Relaxed structures: Si2CGe

The amount of Ga in Si2CGe was varied, by putting it in place of one Si atom (next to 1 Ge and 3 Si) in cells of 36, 16 and 8 atoms. In each cell the atoms and the lattice relaxed.

Ga substituting for Si (next to 1 Ge and 3 Si) in Si2CGe (P3m1), 5.56% Ga, relaxed in PBE (VASP):
{"group": "R3m", "cell": {"a": 10.555, "c": 18.005}, "sites": [["C", "9b", 0.1102, 0.5551, 0.1342], ["C", "9b", 0.1105, 0.5552, 0.8024], ["C", "9b", 0.1105, 0.5553, 0.4714], ["Ga", "3a", 0, 0, 0.6361], ["Ge", "3a", 0, 0, 0.1007], ["Ge", "3a", 0, 0, 0.4324], ["Ge", "3a", 0, 0, 0.7692], ["Ge", "18c", 0.0007, 0.3325, 0.767], ["Si", "3a", 0, 0, 0.2974], ["Si", "3a", 0, 0, 0.9658], ["Si", "9b", 0.1102, 0.5551, 0.5776], ["Si", "9b", 0.1104, 0.5552, 0.9093], ["Si", "9b", 0.111, 0.2221, 0.5736], ["Si", "18c", 0.0004, 0.3312, 0.6318]]}

Ga substituting for Si (next to 1 Ge and 3 Si) in Si2CGe (P3m1), 12.5% Ga, relaxed in PBE (VASP):
16
Lattice="-3.5002 0.0006 -6.0513 3.5002 0.0006 -6.0513 -3.5002 -6.0739 0.0007" pbc="T T T"
Ga -3.5 -4.025 -9.546
Si -1.771 -1.012 -9.455
Si 0 -2.016 -8.46
Si -1.759 -5.071 -8.41
C -5.25 -5.071 -6.508
C -1.75 -5.071 -6.508
C -3.5 -2.016 -6.466
C 0 -2.016 -6.542
Ge 0 -4.043 -5.884
Ge -1.736 -1.009 -5.853
Ge 1.736 -1.009 -5.853
Ge -3.5 -4.06 -5.848
Si -3.5 -4.062 -3.395
Si -1.729 -1.013 -3.404
Si -1.742 -5.072 -2.359
Si 0 -2.017 -2.323

Ga substituting for Si (next to 1 Ge and 3 Si) in Si2CGe (P3m1), 25% Ga, relaxed in PBE (VASP) (doubtful):
8
Lattice="3.4733 0 0 -1.7366 3.0079 0 0 0 12.3265" pbc="T T T"
Ge 0 2.005 0.125
Ga 0 2.005 2.592
Si 1.737 1.003 3.879
C 1.737 1.003 5.77
Ge 0 2.005 6.421
Si 0 2.005 8.845
Si 1.737 1.003 9.884
C 1.737 1.003 11.788
